Computed properties of TiGaP (Fdd2)

This crystal was built from TiGaSb (Fdd2; itself made from TiSi2 by substitution) by replacing Sb by P.

Method
VASP relaxed the cell in PBEsol, with PBE PAW potentials (P, Ti_sv, Ga_d), a 500 eV cutoff, Gaussian smearing of 0.1 eV. A copy was also relaxed with the machine-learned potential PET-MAD-S 1.6.

Computing times, on virtual CPUs of a shared server
Method | k-points | One run
PBEsol (VASP) | 10×10×10 | 3.4 min on 2 CPUs
r2SCAN (VASP) | 10×10×10 | 4 min on 6 CPUs
PET-MAD-S 1.6 | n/a | under 1 s on 1 CPU
One run is the wall time to compute the 6-atom cell from scratch, at fixed geometry with those k-points, plus any analysis of its bands, orbitals and charges, which differs between methods.

The density of states is a broadened average over interpolated bands, and can be 20% or more from the value at the Fermi level itself. The formation energy's elemental references include orthorhombic P.

Structure
data_TiGaP
_symmetry_space_group_name_H-M 'Fdd2'
_symmetry_Int_Tables_number 43
_cell_length_a 4.875
_cell_length_b 8.53
_cell_length_c 8.263
_cell_angle_alpha 90
_cell_angle_beta 90
_cell_angle_gamma 90
loop_
_atom_site_label
_atom_site_fract_x
_atom_site_fract_y
_atom_site_fract_z
Ti1 0 0 0.7444
Ga1 0 0 0.0861
P1 0 0 0.4195

Properties
Method | Formation energy (eV/atom) | Volume per atom (Å³) | Bulk modulus (GPa) | Density of states at E_F (states/eV per atom)
PBEsol | −0.679 | 14.32 | n/a | 0.33
PET-MAD-S 1.6 | −0.647 | 14.73 | 130 | n/a

It has no band gap in PBEsol, and the states at the Fermi level are mainly Ti d.

Stability
At 0 K, PET-MAD-S 1.6 finds no imaginary vibration in a supercell of 48 atoms.